Tetragonal Ca2OS from first principles

This crystal was modelled from Zn2OS (I-42d) by replacing Zn by Ca.

Structure relaxed by r2SCAN in the program VASP. Also run on that structure: the hybrid HSE06 (VASP). Relaxed separately: PBEsol (VASP) and the machine-learned potential PET-MAD-S 1.6.

Computing times, on virtual CPUs of a shared Intel Xeon server
Method | k-points | One run
r2SCAN (VASP) | 10×10×10 | 4.6 min on 16 CPUs
PBEsol (VASP) | 10×10×10 | 3.6 min on 2 CPUs
SCAN (VASP) | 10×10×10 | 17 min on 4 CPUs
B1WC (VASP) | 4×4×4 | 11 min on 16 CPUs
HSE06 (VASP) | 5×5×5 | 42 min on 16 CPUs
PET-MAD-S 1.6 | n/a | under 1 s on 1 CPU
One run is the wall time to compute the 8-atom cell from scratch, at fixed geometry with those k-points, plus any analysis of its bands, orbitals and charges, which differs between methods. Semilocal runs correct the energies, forces and stresses of B1WC (VASP) for a coarse k-mesh, and a single run's time leaves them out.

The cell's proportions changed by 66% as it relaxed. A machine-learned potential finds that this structure, once disturbed, distorts and gains at least 73 meV per atom. The formation energy's elemental references include the S8 molecule.

The crystal is tetragonal (I-42d). Its primitive cell in extended XYZ format, in Å:
8
Lattice="-3.2446 3.2446 3.9187 3.2446 -3.2446 3.9187 3.2446 3.2446 -3.9187" pbc="T T T"
O 0 3.245 1.959
O 0 0 0
S 3.245 0 1.959
S 0 0 3.919
Ca 1.622 2.025 2.939
Ca 2.025 -1.622 4.898
Ca 1.622 1.22 -0.98
Ca 1.22 4.867 0.98

Ca has 2 O at 2.25 and 2 S at 2.77 Å.

Band gap (eV): r2SCAN gives 3.67, HSE06 gives 4.19, PBEsol gives 3.09
Formation energy (eV/atom): r2SCAN gives −2.611, PBEsol gives −2.419
Volume per atom (Å³): r2SCAN gives 20.63, PBEsol gives 20.01, PET-MAD-S 1.6 gives 20.37
Harmonic-mean electron mass (m_e): r2SCAN gives 0.366, PBEsol gives 0.344
Harmonic-mean hole mass (m_e): PBEsol gives 2.58

In r2SCAN the gap is indirect; the valence edge is mainly S p and O p.

At 0 K, PET-MAD-S 1.6 finds it unstable against strain.